Relaxed structures: MnRhP

Films of MnRhP with (010) faces were cut to different thicknesses. Each has the bulk's composition, and bare surfaces. Indices refer to the conventional cell of the ordered crystal (Pnma). The in-plane lattice was held at the bulk's, and all atoms relaxed.

MnRhP (Pnma), spin-polarized, relaxed in r2SCAN:
{"group": "Pnma", "cell": {"a": 6.193, "b": 3.656, "c": 7.086}, "sites": [["Mn", "4c", 0.0293, 0.25, 0.8327], ["P", "4c", 0.2403, 0.75, 0.6225], ["Rh", "4c", 0.1502, 0.25, 0.4309]]}

The (010) surface of MnRhP (Pnma), 3.6 Å film, spin-polarized, relaxed in PBEsol:
12
Lattice="7.0144 0 0 0 6.0651 0 0 0 14.793" pbc="T T F"
Rh 2.997 0.815 6.498
P 0.776 1.526 6.484
Rh 0.51 3.847 6.498
P 2.732 4.559 6.484
Mn 5.841 0.244 6.794
Mn 4.681 3.276 6.794
Mn 2.334 2.789 7.999
Mn 1.174 5.821 7.999
P 4.283 1.506 8.309
Rh 6.505 2.218 8.295
P 6.239 4.539 8.309
Rh 4.017 5.25 8.295

The (010) surface of MnRhP (Pnma), 3.6 Å film, spin-polarized, relaxed in r2SCAN:
12
Lattice="7.0865 0 0 0 6.1931 0 0 0 14.793" pbc="T T F"
P 0.907 1.829 6.291
P 2.636 4.925 6.291
Mn 5.905 0.092 6.613
Mn 4.725 3.188 6.613
Rh 3.066 1.021 6.696
Rh 0.478 4.117 6.696
Rh 6.609 2.076 8.097
Rh 4.021 5.172 8.097
Mn 2.362 3.005 8.18
Mn 1.182 6.102 8.18
P 4.45 1.268 8.502
P 6.18 4.365 8.502

The (010) surface of MnRhP (Pnma), 5.4 Å film, spin-polarized, relaxed in PBEsol:
18
Lattice="7.0144 0 0 0 6.0651 0 0 0 16.5859" pbc="T T F"
Rh 3.028 0.837 6.524
P 0.868 1.549 6.48
Rh 0.479 3.87 6.524
P 2.639 4.581 6.48
Mn 5.969 0.211 6.692
Mn 4.553 3.244 6.692
P 4.263 1.467 8.293
Rh 6.443 2.149 8.293
Mn 2.269 2.886 8.293
P 6.259 4.499 8.293
Rh 4.078 5.182 8.293
Mn 1.238 5.919 8.293
Mn 5.969 0.211 9.894
Mn 4.553 3.244 9.894
Rh 3.028 0.837 10.062
P 0.868 1.549 10.106
Rh 0.479 3.87 10.062
P 2.639 4.581 10.106

The (010) surface of MnRhP (Pnma), 5.4 Å film, spin-polarized, relaxed in r2SCAN (doubtful):
18
Lattice="7.0865 0 0 0 6.1931 0 0 0 16.5859" pbc="T T F"
P 0.888 1.688 6.374
P 2.655 4.785 6.374
Rh 3.092 0.9 6.526
Rh 0.452 3.997 6.526
Mn 5.993 0.177 6.551
Mn 4.636 3.274 6.551
P 4.357 1.397 8.293
Rh 6.551 2.107 8.293
Mn 2.218 2.906 8.293
P 6.273 4.493 8.293
Rh 4.079 5.204 8.293
Mn 1.326 6.003 8.293
Mn 5.993 0.177 10.035
Mn 4.636 3.274 10.035
Rh 3.092 0.9 10.06
Rh 0.452 3.997 10.06
P 0.888 1.688 10.212
P 2.655 4.785 10.212

The (010) surface of MnRhP (Pnma), 7.2 Å film, spin-polarized, relaxed in PBEsol:
24
Lattice="7.0144 0 0 0 6.0651 0 0 0 18.3789" pbc="T T F"
Rh 3.022 0.745 6.481
P 0.858 1.479 6.478
Rh 0.485 3.778 6.481
P 2.65 4.512 6.478
Mn 5.928 0.201 6.697
Mn 4.594 3.234 6.697
P 4.295 1.456 8.226
Mn 2.294 2.834 8.211
P 6.227 4.489 8.226
Mn 1.213 5.867 8.211
Rh 6.48 2.108 8.349
Rh 4.042 5.14 8.349
Rh 2.972 0.925 10.03
Rh 0.535 3.957 10.03
Mn 5.801 0.198 10.167
P 0.788 1.576 10.153
Mn 4.721 3.231 10.167
P 2.72 4.609 10.153
Mn 2.42 2.831 11.682
Mn 1.087 5.864 11.682
P 4.365 1.553 11.901
Rh 6.53 2.287 11.898
P 6.157 4.586 11.901
Rh 3.992 5.32 11.898

The (010) surface of MnRhP (Pnma), 7.2 Å film, spin-polarized, relaxed in r2SCAN:
24
Lattice="7.0865 0 0 0 6.1931 0 0 0 18.3789" pbc="T T F"
P 0.893 1.632 6.365
P 2.65 4.728 6.365
Rh 3.081 0.837 6.478
Rh 0.462 3.934 6.478
Mn 5.992 0.201 6.554
Mn 4.638 3.297 6.554
P 4.363 1.427 8.228
Mn 2.287 2.913 8.234
P 6.267 4.523 8.228
Mn 1.257 6.009 8.234
Rh 6.568 2.12 8.304
Rh 4.061 5.216 8.304
Mn 5.83 0.184 10.145
Rh 3.025 0.977 10.075
Mn 4.8 3.28 10.145
Rh 0.518 4.074 10.075
P 0.82 1.67 10.151
P 2.724 4.767 10.151
Mn 2.449 2.896 11.825
Mn 1.094 5.992 11.825
Rh 6.624 2.26 11.901
Rh 4.005 5.356 11.901
P 4.437 1.465 12.014
P 6.193 4.561 12.014
